Relaxed structures: Mg2STe

One point defect at a time was put into Mg2STe: Mg vacancy (next to 1 S and 3 Te); S vacancy; Te vacancy. The perfect cell has 36 atoms. Its lattice was held, and the atoms relaxed.

A neutral Mg vacancy (next to 1 S and 3 Te) in Mg2STe (P3m1), 36-atom cell, spin-polarized, relaxed in r2SCAN:
{"group": "R3m", "cell": {"a": 12.874, "c": 20.947}, "sites": [["Mg", "3a", 0, 0, 0.2868], ["Mg", "3a", 0, 0, 0.6192], ["Mg", "9b", 0.1063, 0.2125, 0.0995], ["Mg", "9b", 0.1097, 0.5549, 0.0969], ["Mg", "9b", 0.1108, 0.2217, 0.767], ["Mg", "18c", 0.008, 0.3412, 0.6211], ["S", "3a", 0, 0, 0.073], ["S", "3a", 0, 0, 0.4035], ["S", "3a", 0, 0, 0.735], ["S", "18c", 0.0021, 0.335, 0.7375], ["Te", "9b", 0.0967, 0.1933, 0.9016], ["Te", "9b", 0.1079, 0.5539, 0.9025], ["Te", "9b", 0.1096, 0.5548, 0.2316]]}

A neutral Mg vacancy (next to 1 S and 3 Te) in Mg2STe (P3m1), 36-atom cell, spin-polarized, relaxed in PBEsol:
{"group": "R3m", "cell": {"a": 12.837, "c": 20.817}, "sites": [["Mg", "3a", 0, 0, 0.2868], ["Mg", "3a", 0, 0, 0.619], ["Mg", "9b", 0.1061, 0.2122, 0.0994], ["Mg", "9b", 0.1094, 0.5547, 0.0953], ["Mg", "9b", 0.1108, 0.2215, 0.7674], ["Mg", "18c", 0.0005, 0.324, 0.9543], ["S", "3a", 0, 0, 0.0712], ["S", "3a", 0, 0, 0.4041], ["S", "3a", 0, 0, 0.7354], ["S", "18c", 0.0027, 0.3355, 0.7381], ["Te", "9b", 0.0927, 0.1853, 0.9026], ["Te", "9b", 0.1072, 0.5536, 0.9029], ["Te", "9b", 0.1089, 0.5545, 0.2308]]}

A neutral S vacancy in Mg2STe (P3m1), 36-atom cell, relaxed in r2SCAN:
{"group": "R3m", "cell": {"a": 12.874, "c": 20.947}, "sites": [["Mg", "3a", 0, 0, 0.2842], ["Mg", "3a", 0, 0, 0.6217], ["Mg", "3a", 0, 0, 0.9773], ["Mg", "9b", 0.1051, 0.5525, 0.761], ["Mg", "9b", 0.1102, 0.2205, 0.77], ["Mg", "9b", 0.1107, 0.2213, 0.433], ["Mg", "18c", 0.0006, 0.3348, 0.9522], ["S", "3a", 0, 0, 0.4011], ["S", "3a", 0, 0, 0.7386], ["S", "18c", 0.0037, 0.335, 0.4029], ["Te", "9b", 0.1067, 0.2135, 0.9056], ["Te", "9b", 0.1105, 0.221, 0.5665], ["Te", "9b", 0.1105, 0.221, 0.2287]]}

A neutral S vacancy in Mg2STe (P3m1), 36-atom cell, relaxed in PBEsol:
{"group": "R3m", "cell": {"a": 12.837, "c": 20.817}, "sites": [["Mg", "3a", 0, 0, 0.284], ["Mg", "3a", 0, 0, 0.6223], ["Mg", "3a", 0, 0, 0.9792], ["Mg", "9b", 0.1061, 0.553, 0.7594], ["Mg", "9b", 0.1103, 0.2206, 0.77], ["Mg", "9b", 0.1106, 0.2212, 0.4325], ["Mg", "18c", 0.0007, 0.3353, 0.9523], ["S", "3a", 0, 0, 0.4014], ["S", "3a", 0, 0, 0.7397], ["S", "18c", 0.0038, 0.3353, 0.4035], ["Te", "9b", 0.106, 0.212, 0.9064], ["Te", "9b", 0.1104, 0.2208, 0.5663], ["Te", "9b", 0.1104, 0.2208, 0.2278]]}

A neutral Te vacancy in Mg2STe (P3m1), 36-atom cell, relaxed in r2SCAN:
{"group": "R3m", "cell": {"a": 12.874, "c": 20.947}, "sites": [["Mg", "3a", 0, 0, 0.214], ["Mg", "3a", 0, 0, 0.5469], ["Mg", "3a", 0, 0, 0.8356], ["Mg", "9b", 0.172, 0.086, 0.0657], ["Mg", "9b", 0.2156, 0.4311, 0.395], ["Mg", "9b", 0.2209, 0.4417, 0.0667], ["Mg", "18c", 0.0037, 0.3344, 0.8789], ["S", "9b", 0.2194, 0.1097, 0.1826], ["S", "9b", 0.2214, 0.4429, 0.5127], ["S", "9b", 0.222, 0.444, 0.1848], ["Te", "3a", 0, 0, 0.349], ["Te", "3a", 0, 0, 0.6866], ["Te", "18c", 0.0155, 0.3459, 0.6802]]}

A neutral Te vacancy in Mg2STe (P3m1), 36-atom cell, relaxed in PBEsol:
{"group": "R3m", "cell": {"a": 12.837, "c": 20.817}, "sites": [["Mg", "3a", 0, 0, 0.2143], ["Mg", "3a", 0, 0, 0.5461], ["Mg", "3a", 0, 0, 0.8346], ["Mg", "9b", 0.1702, 0.0851, 0.0658], ["Mg", "9b", 0.2152, 0.4304, 0.3949], ["Mg", "9b", 0.2205, 0.441, 0.0669], ["Mg", "18c", 0.0038, 0.3343, 0.8783], ["S", "9b", 0.2191, 0.1095, 0.1829], ["S", "9b", 0.2214, 0.4429, 0.5132], ["S", "9b", 0.2219, 0.4438, 0.1855], ["Te", "3a", 0, 0, 0.3495], ["Te", "3a", 0, 0, 0.6864], ["Te", "18c", 0.0169, 0.3466, 0.6801]]}
